Relaxed structures: W2MnPtNi2

Biaxial strain was applied to W2MnPtNi2 in the (100) plane. Positive strain is tensile. The atoms and the rest of the lattice relaxed, so that the only stress is the imposed one.

W2MnPtNi2 (P4mm), spin-polarized, relaxed in PBEsol:
{"group": "P4mm", "cell": {"a": 2.651, "c": 11.233}, "sites": [["Mn", "1b", 0.5, 0.5, 0.4921], ["Ni", "1b", 0.5, 0.5, 0.1627], ["Ni", "1b", 0.5, 0.5, 0.8375], ["Pt", "1a", 0, 0, 0.3311], ["W", "1a", 0, 0, 0.0033], ["W", "1a", 0, 0, 0.6733]]}

W2MnPtNi2 (P4mm), -1.6% biaxial strain in the (100) plane, spin-polarized, relaxed in PBEsol:
{"group": "Pmm2", "cell": {"a": 2.609, "b": 2.683, "c": 11.053}, "sites": [["Mn", "1d", 0.5, 0.5, 0.5077], ["Ni", "1d", 0.5, 0.5, 0.1627], ["Ni", "1d", 0.5, 0.5, 0.8369], ["Pt", "1a", 0, 0, 0.6688], ["W", "1a", 0, 0, 0.3273], ["W", "1a", 0, 0, 0.9966]]}

W2MnPtNi2 (P4mm), -0.8% biaxial strain in the (100) plane, spin-polarized, relaxed in PBEsol:
{"group": "Pmm2", "cell": {"a": 2.63, "b": 2.666, "c": 11.143}, "sites": [["Mn", "1d", 0.5, 0.5, 0.5079], ["Ni", "1d", 0.5, 0.5, 0.1625], ["Ni", "1d", 0.5, 0.5, 0.8371], ["Pt", "1a", 0, 0, 0.6689], ["W", "1a", 0, 0, 0.3269], ["W", "1a", 0, 0, 0.9967]]}

W2MnPtNi2 (P4mm), +0.8% biaxial strain in the (100) plane, spin-polarized, relaxed in PBEsol:
{"group": "Pmm2", "cell": {"a": 2.638, "b": 2.672, "c": 11.323}, "sites": [["Mn", "1d", 0.5, 0.5, 0.4921], ["Ni", "1d", 0.5, 0.5, 0.1625], ["Ni", "1d", 0.5, 0.5, 0.8376], ["Pt", "1a", 0, 0, 0.3311], ["W", "1a", 0, 0, 0.0032], ["W", "1a", 0, 0, 0.6735]]}

W2MnPtNi2 (P4mm), +1.6% biaxial strain in the (100) plane, spin-polarized, relaxed in PBEsol:
{"group": "Pmm2", "cell": {"a": 2.626, "b": 2.693, "c": 11.413}, "sites": [["Mn", "1d", 0.5, 0.5, 0.4922], ["Ni", "1d", 0.5, 0.5, 0.1622], ["Ni", "1d", 0.5, 0.5, 0.8378], ["Pt", "1a", 0, 0, 0.331], ["W", "1a", 0, 0, 0.0031], ["W", "1a", 0, 0, 0.6737]]}

W2MnPtNi2 (P4mm), +1.6% biaxial strain in the (100) plane, other dimensions held, spin-polarized, relaxed in PBEsol:
{"group": "Pmm2", "cell": {"a": 2.651, "b": 2.693, "c": 11.413}, "sites": [["Mn", "1d", 0.5, 0.5, 0.492], ["Ni", "1d", 0.5, 0.5, 0.1618], ["Ni", "1d", 0.5, 0.5, 0.8379], ["Pt", "1a", 0, 0, 0.3308], ["W", "1a", 0, 0, 0.0032], ["W", "1a", 0, 0, 0.6741]]}
